Crystal record: Pd2Sn (P63/mmc)

The starting structure is a calculated one from the Alexandria database (agm003295064).

We optimised the atoms and lattice with plane-wave r2SCAN in VASP, keeping the symmetry. We then ran the hybrid HSE06 (VASP) and RPA@r2SCAN (VASP) on the result. For comparison we relaxed it with PBEsol (GPAW).

Computing times, on virtual CPUs of a shared AMD EPYC server
Method | k-points | One run
r2SCAN (VASP) | 9×9×6 | not given
r2SCAN (GPAW) | 9×9×6 | 1.7 min on 6 CPUs
PBEsol (GPAW) | 9×9×6 | 96 s on 2 CPUs
SCAN (GPAW) | 9×9×6 | 2.6 min on 4 CPUs
r2SCAN-L (VASP) | 9×9×6 | not given
HSE06 (VASP) | 8×8×6 | not given
HSE03 (VASP) | 8×8×6 | not given
RPA@r2SCAN (VASP) | n/a | not given
One run is the wall time to compute the 6-atom cell from scratch, at fixed geometry with those k-points, plus any analysis of its bands, orbitals and charges, which differs between methods. HSE06 (VASP) takes its exact exchange from every second k-point along each axis. HSE03 (VASP) takes its exact exchange from every second k-point along each axis. The RPA's time for a cell covers about twenty starts of its program, on the primitive cell and several k-meshes, which count as one run.

A machine-learned potential finds that this structure, once disturbed, distorts and gains at least 30 meV per atom. The RPA's numerical error is about 5 meV per atom in a crystal with a clear gap and 15 in one without, or at times three times that, so it doesn't resolve smaller differences. HSE06 tends to make a metal's bands too wide and its moments too large, so a GGA is often nearer to measurement. The density of states is a broadened average over interpolated bands, and can be 20% or more from the value at the Fermi level itself.

The crystal is hexagonal, P63/mmc (No. 194), with a = 4.535 Å, c = 5.668 Å. Its sites are Pd 2a (0, 0, 0), 2c (1/3, 2/3, 1/4); Sn 2d (2/3, 1/3, 1/4).

Formation energy (eV/atom): r2SCAN gives −0.499, PBEsol gives −0.552, RPA@r2SCAN gives −0.585
Volume per atom (Å³): r2SCAN gives 16.82, PBEsol gives 16.42
Density of states at E_F (states/eV per atom): r2SCAN gives 0.40, HSE06 gives 0.32, PBEsol gives 0.42

It has no band gap in r2SCAN, and the states at the Fermi level are mainly Pd d. It has none in HSE06 or HSE03 either.

A sample of this composition has been made, with a cell that fits Pnma (quoted by Webmineral (n.d.)).

At 0 K, the machine-learned potential PET-OMat-S finds it unstable, with imaginary vibration in a supercell of 48 atoms (down to 30i cm⁻¹).